Relaxed structures: MnSe

In MnSe, every Mn atom was replaced by Mg, Fe or Co. Each began in the structure of MnSe, and the atoms and the lattice relaxed within its symmetry.

FeSe (R-3m), spin-polarized, unstable to distortion according to a learned potential, relaxed in PBEsol (VASP):
{"group": "R-3m", "cell": {"a": 3.294, "c": 9.867}, "sites": [["Fe", "3a", 0, 0, 0], ["Se", "3b", 0, 0, 0.5]]}

CoSe (Fm-3m), unstable to distortion according to a learned potential, relaxed in PBEsol (VASP):
{"group": "Fm-3m", "cell": {"a": 4.845}, "sites": [["Co", "4a", 0, 0, 0], ["Se", "4b", 0, 0, 0.5]]}

CoSe (started in Fm-3m), unstable to distortion according to a learned potential, relaxed in r2SCAN (VASP):
{"group": "R-3m", "cell": {"a": 3.471, "c": 8.52}, "sites": [["Co", "3a", 0, 0, 0], ["Se", "3b", 0, 0, 0.5]]}

CoSe (started in Fm-3m), unstable to distortion according to a learned potential, relaxed in LDA (CP2K):
{"group": "R-3m", "cell": {"a": 3.405, "c": 8.354}, "sites": [["Co", "3a", 0, 0, 0], ["Se", "3b", 0, 0, 0.5]]}

CoSe (R-3m), held on the lattice of MnSe, spin-polarized, relaxed in PBEsol (VASP):
{"group": "R-3m", "cell": {"a": 3.752, "c": 9.15}, "sites": [["Co", "3a", 0, 0, 0], ["Se", "3b", 0, 0, 0.5]]}
